Relaxed structures: Ca2AgZn4Ge3

One point defect at a time was put into Ca2AgZn4Ge3: Zn-on-Ca antisite; Ag-on-Zn antisite (site 3 of 3); Ge vacancy (5-fold site). The perfect cell has 30 atoms. Its lattice was held, and the atoms relaxed.

Ca2AgZn4Ge3 (P-4m2), relaxed in r2SCAN:
{"group": "P-4m2", "cell": {"a": 4.184, "c": 10.872}, "sites": [["Ag", "1a", 0, 0, 0], ["Ca", "2g", 0, 0.5, 0.7463], ["Ge", "1b", 0.5, 0.5, 0], ["Ge", "2g", 0, 0.5, 0.363], ["Zn", "1c", 0.5, 0.5, 0.5], ["Zn", "1d", 0, 0, 0.5], ["Zn", "2g", 0, 0.5, 0.1394]]}

Ca2AgZn4Ge3 (P-4m2), relaxed in r2SCAN+D3(BJ)-ATM:
{"group": "P-4m2", "cell": {"a": 4.161, "c": 10.826}, "sites": [["Ag", "1a", 0, 0, 0], ["Ca", "2g", 0, 0.5, 0.7463], ["Ge", "1b", 0.5, 0.5, 0], ["Ge", "2g", 0, 0.5, 0.3629], ["Zn", "1c", 0.5, 0.5, 0.5], ["Zn", "1d", 0, 0, 0.5], ["Zn", "2g", 0, 0.5, 0.1397]]}

A neutral Zn-on-Ca antisite in Ca2AgZn4Ge3 (P-4m2), 30-atom cell, relaxed in r2SCAN:
30
Lattice="4.1837 4.1837 0 -4.1837 8.3674 0 0 0 10.872" pbc="T T T"
Ag 0.049 4.264 0.019
Ag -0.049 12.471 0.019
Ge -2.092 6.276 0.117
Ag 0 8.367 0.089
Zn 0 2.092 1.606
Zn -2.008 4.068 1.587
Zn 2.092 4.184 1.637
Zn -2.175 8.483 1.587
Ca -0.007 6.257 2.854
Ca 0.007 10.478 2.854
Ge 2.092 4.184 4.045
Ge 2.096 8.343 4.003
Ge -2.096 8.392 4.003
Zn 0.001 0.059 5.448
Zn -0.001 4.125 5.448
Zn 2.036 2.091 5.468
Zn -2.092 6.276 5.451
Zn 2.147 6.276 5.468
Zn 0 8.367 5.464
Ge -0.004 6.261 6.931
Ge 0.004 10.474 6.931
Ge 0 2.092 7.02
Ca 2.092 4.184 8.148
Ca 2.094 8.341 8.116
Ca -2.094 8.394 8.116
Zn -0.115 6.318 9.339
Zn 0.115 10.416 9.339
Zn 0 2.092 9.444
Ge 1.968 6.259 10.827
Ge -1.968 10.476 10.827

A neutral Zn-on-Ca antisite in Ca2AgZn4Ge3 (P-4m2), 30-atom cell, relaxed in PBEsol:
30
Lattice="4.1472 4.1472 0 -4.1472 8.2944 0 0 0 10.8304" pbc="T T T"
Ag 0.041 4.223 0.013
Ag -0.041 12.366 0.013
Ge -2.074 6.221 0.128
Ag 0 8.294 0.093
Zn -1.996 4.025 1.582
Zn 2.074 4.147 1.621
Zn -2.151 8.417 1.582
Zn 0 2.074 1.662
Ca -0.011 6.205 2.837
Ca 0.011 10.383 2.837
Ge 2.074 4.147 4.015
Ge -2.088 8.33 3.981
Ge 2.088 8.259 3.981
Zn -0.002 0.052 5.436
Zn 0.002 4.095 5.436
Zn -2.074 6.221 5.42
Zn 0 8.294 5.435
Zn 2.027 2.079 5.457
Zn 2.12 6.216 5.457
Ge -0.008 6.207 6.905
Ge 0.008 10.382 6.905
Ge 0 2.074 6.996
Ca 2.074 4.147 8.123
Ca -2.074 8.324 8.082
Ca 2.074 8.265 8.082
Zn -0.124 6.272 9.297
Zn 0.124 10.317 9.297
Zn 0 2.074 9.405
Ge 1.949 6.201 10.776
Ge -1.949 10.388 10.776

A neutral Zn-on-Ca antisite in Ca2AgZn4Ge3 (P-4m2), 30-atom cell, relaxed in r2SCAN+D3(BJ)-ATM:
30
Lattice="4.1614 4.1614 0 -4.1614 8.3227 0 0 0 10.826" pbc="T T T"
Ag 0.046 4.236 0.017
Ag -0.046 12.409 0.017
Ge -2.081 6.242 0.118
Ag 0 8.323 0.091
Zn 0 2.081 1.633
Zn -1.999 4.044 1.582
Zn 2.081 4.161 1.628
Zn -2.162 8.44 1.582
Ca -0.008 6.223 2.836
Ca 0.008 10.422 2.836
Ge 2.081 4.161 4.021
Ge -2.086 8.35 3.983
Ge 2.086 8.296 3.983
Zn 0.001 0.056 5.426
Zn 2.029 2.082 5.446
Zn -0.001 4.105 5.426
Zn -2.081 6.242 5.426
Zn 2.133 6.241 5.446
Zn 0 8.323 5.44
Ge -0.005 6.228 6.903
Ge 0.005 10.418 6.903
Ge 0 2.081 6.988
Ca 2.081 4.161 8.114
Ca -2.082 8.349 8.083
Ca 2.082 8.296 8.083
Zn -0.113 6.285 9.299
Zn 0.113 10.36 9.299
Zn 0 2.081 9.397
Ge 1.963 6.225 10.779
Ge -1.963 10.42 10.779

A neutral Ag-on-Zn antisite (site 3 of 3) in Ca2AgZn4Ge3 (P-4m2), 30-atom cell, relaxed in r2SCAN:
30
Lattice="4.1837 4.1837 0 -4.1837 8.3674 0 0 0 10.872" pbc="T T T"
Ge 2.035 6.288 0.047
Ge -2.035 10.446 0.047
Ag -0.025 4.285 0.084
Ag 0.025 12.45 0.084
Zn 2.092 4.184 1.518
Zn -2.038 8.363 1.529
Zn 2.038 8.372 1.529
Ca 0 2.092 2.741
Ca 0.005 6.272 2.774
Ca -0.005 10.463 2.774
Ge 2.092 4.184 3.93
Ge -2.084 8.359 3.947
Ge 2.084 8.376 3.947
Zn 2.095 2.097 5.411
Zn 0 4.186 5.415
Zn -2.092 6.276 5.443
Zn 2.089 6.27 5.411
Zn 0 8.367 5.442
Zn 0 12.549 5.415
Ge 0 2.092 6.859
Ge 0.005 6.268 6.916
Ge -0.005 10.467 6.916
Ca 2.092 4.184 8.103
Ca -2.092 8.383 8.098
Ca 2.092 8.351 8.098
Zn -0.007 6.304 9.336
Zn 0.007 10.431 9.336
Ag 0 2.092 9.355
Ag 0 8.367 10.847
Ge -2.092 6.276 10.858

A neutral Ag-on-Zn antisite (site 3 of 3) in Ca2AgZn4Ge3 (P-4m2), 30-atom cell, relaxed in PBEsol:
30
Lattice="4.1472 4.1472 0 -4.1472 8.2944 0 0 0 10.8304" pbc="T T T"
Ge 2.037 6.232 0.04
Ge -2.037 10.357 0.04
Ag -0.02 4.239 0.079
Ag 0.02 12.349 0.079
Zn 2.074 4.147 1.521
Zn -2.026 8.289 1.529
Zn 2.026 8.3 1.529
Ca 0 2.074 2.734
Ca 0.006 6.215 2.762
Ca -0.006 10.373 2.762
Ge 2.074 4.147 3.916
Ge -2.064 8.286 3.929
Ge 2.064 8.303 3.929
Zn -0.001 4.153 5.394
Zn -2.074 6.221 5.422
Zn 2.068 6.218 5.392
Zn 0 8.294 5.422
Zn -2.068 10.371 5.392
Zn 0.001 12.436 5.394
Ge 0 2.074 6.835
Ge 0.005 6.215 6.895
Ge -0.005 10.374 6.895
Ca 2.074 4.147 8.071
Ca -2.077 8.307 8.068
Ca 2.077 8.281 8.068
Ag 0 2.074 9.303
Zn -0.002 6.24 9.299
Zn 0.002 10.348 9.299
Ge -2.074 6.221 10.823
Ag 0 8.294 10.808

A neutral Ag-on-Zn antisite (site 3 of 3) in Ca2AgZn4Ge3 (P-4m2), 30-atom cell, relaxed in r2SCAN+D3(BJ)-ATM:
30
Lattice="4.1614 4.1614 0 -4.1614 8.3227 0 0 0 10.826" pbc="T T T"
Ge 2.027 6.254 0.048
Ge -2.027 10.391 0.048
Ag -0.025 4.259 0.084
Ag 0.025 12.387 0.084
Zn 2.081 4.161 1.516
Zn -2.027 8.317 1.526
Zn 2.027 8.328 1.526
Ca 0 2.081 2.731
Ca 0.005 6.238 2.762
Ca -0.005 10.407 2.762
Ge 2.081 4.161 3.913
Ge -2.073 8.314 3.929
Ge 2.073 8.331 3.929
Zn 2.086 2.085 5.388
Zn 0 4.166 5.391
Zn -2.081 6.242 5.42
Zn 2.076 6.237 5.388
Zn 0 8.323 5.419
Zn 0 12.48 5.391
Ge 0 2.081 6.828
Ge 0.005 6.235 6.889
Ge -0.005 10.411 6.889
Ca 2.081 4.161 8.068
Ca -2.081 8.338 8.063
Ca 2.081 8.308 8.063
Ag 0 2.081 9.309
Zn -0.005 6.267 9.294
Zn 0.005 10.378 9.294
Ge -2.081 6.242 10.812
Ag 0 8.323 10.801

A neutral Ge vacancy (5-fold site) in Ca2AgZn4Ge3 (P-4m2), 30-atom cell, relaxed in r2SCAN:
29
Lattice="4.1837 4.1837 0 -4.1837 8.3674 0 0 0 10.872" pbc="T T T"
Ge -2.092 6.276 0.007
Ag 0 8.367 0.025
Zn -2.066 4.173 1.513
Zn 2.092 4.184 1.505
Zn -2.118 8.378 1.513
Ca 0 2.092 2.74
Ca -0.005 6.275 2.764
Ca 0.005 10.46 2.764
Ge -2.072 4.155 3.965
Ge 2.092 4.184 3.993
Ge -2.111 8.396 3.965
Zn -2.092 6.276 5.401
Zn 0 8.367 5.41
Zn 0.003 0.128 5.461
Zn 1.926 2.088 5.476
Zn -0.003 4.056 5.461
Zn 2.257 6.279 5.476
Ge 0.079 6.212 6.894
Ge -0.079 10.523 6.894
Ca -2.081 8.356 8.121
Ca 2.081 8.379 8.121
Ca 2.092 4.184 8.153
Zn 0 2.092 9.295
Zn -0.012 6.284 9.352
Zn 0.012 10.451 9.352
Ag -0.002 0.023 10.831
Ag 0.002 4.161 10.831
Ge 2.06 6.286 10.87
Ge -2.06 10.449 10.87

A neutral Ge vacancy (5-fold site) in Ca2AgZn4Ge3 (P-4m2), 30-atom cell, relaxed in PBEsol:
29
Lattice="4.1472 4.1472 0 -4.1472 8.2944 0 0 0 10.8304" pbc="T T T"
Ge -2.074 6.221 0.015
Ag 0 8.294 0.029
Zn -2.041 4.13 1.515
Zn 2.074 4.147 1.511
Zn -2.106 8.312 1.515
Ca 0 2.074 2.748
Ca -0.008 6.223 2.761
Ca 0.008 10.366 2.761
Ge -2.052 4.112 3.954
Ge 2.074 4.147 3.988
Ge -2.096 8.33 3.954
Zn -2.074 6.221 5.382
Zn 0 8.294 5.392
Zn 0.004 0.141 5.468
Zn 1.893 2.071 5.486
Zn -0.004 4.007 5.468
Zn 2.254 6.224 5.486
Ge 0.074 6.16 6.868
Ge -0.074 10.429 6.868
Ca 2.074 4.147 8.106
Ca -2.051 8.272 8.084
Ca 2.051 8.317 8.084
Zn 0 2.074 9.139
Zn -0.007 6.222 9.318
Zn 0.007 10.367 9.318
Ag -0.005 0.057 10.774
Ag 0.005 4.09 10.774
Ge 2.075 6.225 10.81
Ge -2.075 10.364 10.81

A neutral Ge vacancy (5-fold site) in Ca2AgZn4Ge3 (P-4m2), 30-atom cell, relaxed in r2SCAN+D3(BJ)-ATM:
29
Lattice="4.1614 4.1614 0 -4.1614 8.3227 0 0 0 10.826" pbc="T T T"
Ge -2.081 6.242 0.01
Ag 0 8.323 0.027
Zn -2.052 4.149 1.51
Zn 2.081 4.161 1.504
Zn -2.109 8.335 1.51
Ca 0 2.081 2.731
Ca -0.006 6.243 2.753
Ca 0.006 10.403 2.753
Ge -2.06 4.131 3.949
Ge -2.102 8.353 3.949
Ge 2.081 4.161 3.98
Zn 0.003 0.133 5.447
Zn -0.003 4.029 5.447
Zn -2.081 6.242 5.379
Zn 0 8.323 5.387
Zn 1.91 2.077 5.462
Zn 2.251 6.246 5.462
Ge 0.078 6.179 6.866
Ge -0.078 10.467 6.866
Ca 2.081 4.161 8.112
Ca -2.067 8.31 8.085
Ca 2.067 8.335 8.085
Zn 0 2.081 9.218
Zn -0.011 6.248 9.313
Zn 0.011 10.397 9.313
Ag -0.003 0.034 10.78
Ag 0.003 4.127 10.78
Ge 2.057 6.251 10.82
Ge -2.057 10.395 10.82
